Relaxed structures: FeCoPd6

In FeCoPd6, one Co atom in 4 was replaced by Ni or Ir. All runs used one cell of 32 atoms, in which the atoms and the lattice relaxed.

FeCoPd6 (P4/mmm), spin-polarized, relaxed in r2SCAN (VASP):
{"group": "P4/mmm", "cell": {"a": 3.848, "c": 7.763}, "sites": [["Co", "1b", 0, 0, 0.5], ["Fe", "1a", 0, 0, 0], ["Pd", "1c", 0.5, 0.5, 0], ["Pd", "1d", 0.5, 0.5, 0.5], ["Pd", "4i", 0, 0.5, 0.2488]]}

Ni substituting for Co in FeCoPd6 (P4/mmm), 1 in 4, spin-polarized, relaxed in r2SCAN (VASP):
{"group": "I4/mmm", "cell": {"a": 7.706, "c": 15.444}, "sites": [["Co", "2b", 0, 0, 0.5], ["Co", "4c", 0, 0.5, 0], ["Fe", "4d", 0, 0.5, 0.25], ["Fe", "4e", 0, 0, 0.25], ["Ni", "2a", 0, 0, 0], ["Pd", "8f", 0.25, 0.25, 0.25], ["Pd", "8h", 0.2485, 0.2485, 0], ["Pd", "16n", 0, 0.2498, 0.3748], ["Pd", "16n", 0, 0.2508, 0.1258]]}

Ni substituting for Co in FeCoPd6 (P4/mmm), 1 in 4, spin-polarized, relaxed in PBEsol (VASP):
{"group": "I4/mmm", "cell": {"a": 7.622, "c": 15.237}, "sites": [["Co", "2b", 0, 0, 0.5], ["Co", "4c", 0, 0.5, 0], ["Fe", "4d", 0, 0.5, 0.25], ["Fe", "4e", 0, 0, 0.2498], ["Ni", "2a", 0, 0, 0], ["Pd", "8f", 0.25, 0.25, 0.25], ["Pd", "8h", 0.25, 0.25, 0], ["Pd", "16n", 0, 0.2496, 0.3754], ["Pd", "16n", 0, 0.2508, 0.1251]]}

Ir substituting for Co in FeCoPd6 (P4/mmm), 1 in 4, spin-polarized, relaxed in r2SCAN (VASP):
{"group": "I4/mmm", "cell": {"a": 7.714, "c": 15.51}, "sites": [["Co", "2b", 0, 0, 0.5], ["Co", "4c", 0, 0.5, 0], ["Fe", "4d", 0, 0.5, 0.25], ["Fe", "4e", 0, 0, 0.251], ["Ir", "2a", 0, 0, 0], ["Pd", "8f", 0.25, 0.25, 0.25], ["Pd", "8h", 0.2496, 0.2496, 0], ["Pd", "16n", 0, 0.2491, 0.3747], ["Pd", "16n", 0, 0.2514, 0.1263]]}

Ir substituting for Co in FeCoPd6 (P4/mmm), 1 in 4, spin-polarized, relaxed in PBEsol (VASP):
{"group": "I4/mmm", "cell": {"a": 7.64, "c": 15.287}, "sites": [["Co", "2b", 0, 0, 0.5], ["Co", "4c", 0, 0.5, 0], ["Fe", "4d", 0, 0.5, 0.25], ["Fe", "4e", 0, 0, 0.2504], ["Ir", "2a", 0, 0, 0], ["Pd", "8f", 0.25, 0.25, 0.25], ["Pd", "8h", 0.2492, 0.2492, 0.5], ["Pd", "16n", 0, 0.2489, 0.3753], ["Pd", "16n", 0, 0.252, 0.1258]]}
